Computed properties of PdAuSn6Sb2 (C2)

The starting structure is that of AuSn4 (Ccce), with 1/4 of the Sn replaced by Sb and 1/2 of the Au replaced by Pd in one ordered arrangement.

How was it computed?
Structure relaxed by r2SCAN in our DFT code. Relaxed separately: PBEsol (our DFT code) and the machine-learned potential PET-MAD-S 1.6.

Computing times, on virtual CPUs of a shared AMD EPYC server
Method | k-points | One run
r2SCAN (our DFT code) | 6×6×5 | 2.1 min on 2 CPUs
r2SCAN (VASP) | 6×6×5 | not given
PBEsol (our DFT code) | 6×6×5 | 2.2 min on 1 CPU
MGGAC (VASP) | 6×6×5 | not given
r2SCAN+SOC (our DFT code) | 6×6×5 | 2.6 min on 4 CPUs
HSE06 (our DFT code) | 6×6×5 | 1.7 min on 8 CPUs
PET-MAD-S 1.6 | n/a | under 1 s on 1 CPU
One run is the wall time to compute the 10-atom cell from scratch, at fixed geometry with those k-points, plus any analysis of its bands, orbitals and charges, which differs between methods.

The density of states is a broadened average over interpolated bands, and can be 20% or more from the value at the Fermi level itself.

Where are the atoms?
The crystal is monoclinic, C2 (No. 5), with a = 12.022 Å, b = 6.425 Å, c = 6.596 Å, β = 98.4°. Its sites are Pd 2a (0, 0.007, 0); Sn 4c (0.1208, 0.328, 0.866), 4c (0.3728, 0.320, 0.319), 4c (0.1341, 0.159, 0.355); Sb 4c (0.1461, 0.697, 0.157); Au 2b (0, 0.483, 1/2).

What does the calculation predict?
Property | r2SCAN | PBEsol | PET-MAD-S 1.6
Formation energy (eV/atom) | −0.049 | −0.178 | −0.035
Volume per atom (Å³) | 25.21 | 24.28 | 25.26
Bulk modulus (GPa) | n/a | 67 | 52
Density of states at E_F (states/eV per atom) | 0.39 | 0.44 | n/a
Shear modulus (GPa) | n/a | 21 | 10
Debye temperature from elasticity (K) | n/a | 180 | 128
Highest phonon at Γ (cm⁻¹) | n/a | 152 | 148

It has no band gap in r2SCAN. It has none in HSE06 either. With 7×7×6 k-points in place of 6×6×5, r2SCAN gives a density of states at E_F of 0.43 states/eV per atom.

What is known of its stability?
At 0 K, PBEsol finds no imaginary vibration at the zone centre, though PET-MAD-S 1.6 finds a vibration that is very soft or unstable.